Tetragonal SrCaH4 from first principles

SrCaH4 was derived from CaF2 (Fm-3m) by replacing F by H, then making a 2 + 2 superlattice of Ca and Sr (001) planes.

PBEsol: plane-wave DFT (ABINIT), gave the structure
PET-OMat-S+D3(BJ): machine-learned potential, relaxed for itself
PBE+D3(BJ): plane-wave DFT (VASP), relaxed for itself
PBE: all-electron DFT (FLEUR), at the PBEsol geometry

Computing times, on virtual CPUs of a shared server
Method | k-points | One run
PBEsol (ABINIT) | 6×6×2 | 3.3 min on 2 CPUs
PBE+D3(BJ) (VASP) | 6×6×2 | not given
PBE (FLEUR) | 6×6×2 | not given
PET-OMat-S+D3(BJ) | n/a | under 1 s on 1 CPU
One run is the wall time to compute the 12-atom cell from scratch, at fixed geometry with those k-points, plus any analysis of its bands, orbitals and charges, which differs between methods.

Tetragonal, P4/nmm (No. 129, origin choice 1), with a = 3.940 Å, c = 11.209 Å
H 2b (0, 0, 1/2), 2a (0, 0, 0), 4f (0, 0, 0.2361)
Sr 2c (0, 1/2, 0.3677)
Ca 2c (1/2, 0, 0.1175)

Sr has 8 H at 2.46 to 2.47 Å; Ca has 8 H at 2.37 to 2.38 Å.

Property | PBEsol | PET-OMat-S+D3(BJ) | PBE+D3(BJ) | PBE
Band gap (eV) | 0.14 | n/a | 0.42 | 0.45
Formation energy (eV/atom) | −0.554 | −0.602 | −0.575 | n/a
Volume per atom (Å³) | 14.50 | 14.55 | 14.52 | n/a
Bulk modulus (GPa) | n/a | 40 | 41 | n/a
Harmonic-mean hole mass (m_e) | n/a | n/a | 0.30 | 0.31
Shear modulus (GPa) | n/a | 31 | 29 | n/a
Debye temperature from elasticity (K) | n/a | 472 | 455 | n/a

The PBEsol gap is so narrow that the bands may be crossed or inverted.

At 0 K, PBEsol finds a vibration that is very soft or unstable, though PBE+D3(BJ) finds no imaginary vibration at the zone centre.